Cubic VMnSi2 from first principles

VMnSi2 was derived from VMnAl2 (F-43m) by replacing Al by Si.

The geometry is from r2SCAN (our DFT code, 500 eV cutoff) under symmetry constraints. Values from PBEsol (our DFT code), the machine-learned potential MACE-MPA-0 and LDA (VASP) follow a separate relaxation.

Computing times, on virtual CPUs of a shared AMD EPYC server
Method | k-points | One run
r2SCAN (our DFT code) | 11×11×11 | 44 s on 1 CPU
r2SCAN (VASP) | 11×11×11 | not given
PBEsol (our DFT code) | 11×11×11 | 32 s on 1 CPU
LDA (VASP) | 11×11×11 | not given
rSCAN (VASP) | 11×11×11 | not given
RPA@PBEsol (VASP) | n/a | not given
MACE-MPA-0 | n/a | under 1 s on 1 CPU
PBEsol+DMFT (w2dynamics) | 18×18×18 | not given
One run is the wall time to compute the 4-atom cell from scratch, at fixed geometry with those k-points, plus any analysis of its bands, orbitals and charges, which differs between methods. The RPA's time for a cell covers about twenty starts of its program, on the primitive cell and several k-meshes, which count as one run. DMFT's k-points and times are for primitive cells, which can have fewer atoms, and one run covers its bands and all the iterations of its loop.

A machine-learned potential finds that this structure, once disturbed, distorts and gains at least 366 meV per atom. r2SCAN tends to overstate a metal's moments. The formation energy's elemental references include antiferromagnetic fcc Mn. The Fermi velocity is from interpolated bands, which at times puts it 10 to 20% too low. The density of states is a broadened average over interpolated bands, and can be 20% or more from the value at the Fermi level itself. The spins were started parallel, and another order may lie lower.

The crystal is cubic (F-43m). Its primitive cell in fractional coordinates:
a, b, c = 4.136, 4.136, 4.136 Å; α, β, γ = 60°, 60°, 60°
Si 0.5 0.5 0.5
Si 0.25 0.25 0.25
V 0 0 0
Mn 0.75 0.75 0.75

Property | r2SCAN | PBEsol | MACE-MPA-0 | LDA
Formation energy (eV/atom) | n/a | −0.146 | −0.071 | −0.125
Spin moment per atom (μB) | n/a | 0.19 | n/a | 0.18
Volume per atom (Å³) | n/a | 11.77 | 11.67 | 11.51
Density of states at E_F (states/eV per atom) | n/a | 0.74 | n/a | 0.83
Mean Fermi velocity (10⁵ m/s) | n/a | 3.1 | n/a | 2.9

The hybrid HISS in our DFT code has no result, as its electronic state failed the program's own checks. The hybrid HSE06 in our DFT code has no result, as its electronic state failed the program's own checks. Dynamical mean-field theory (PBEsol+DMFT in w2dynamics; U = 6 eV and J = 0.76 eV on Mn d; U = 4.9 eV and J = 0.64 eV on V d) describes the paramagnet at 600 K. Such results depend on U and J. The paramagnet is a metal whose quasiparticles are damped, so its mass enhancement is rough. It has a mass enhancement of 1.9 and unscreened d moments of up to 0.9 μB.

At 0 K, r2SCAN finds no imaginary vibration at the zone centre, though PBEsol finds almost no stiffness against one strain. The RPA's numerical error is about 5 meV per atom in a crystal with a clear gap and 15 in one without (40 in a magnetic metal), or at times three times that, so it doesn't resolve smaller differences. Its formation energies count from magnetic elements whose own energies can be 0.1 to 0.2 eV per atom off. In RPA@PBEsol (VASP), at the r2SCAN geometry and so with some strain energy, this crystal's formation energy from the elements is 0.023 eV/atom.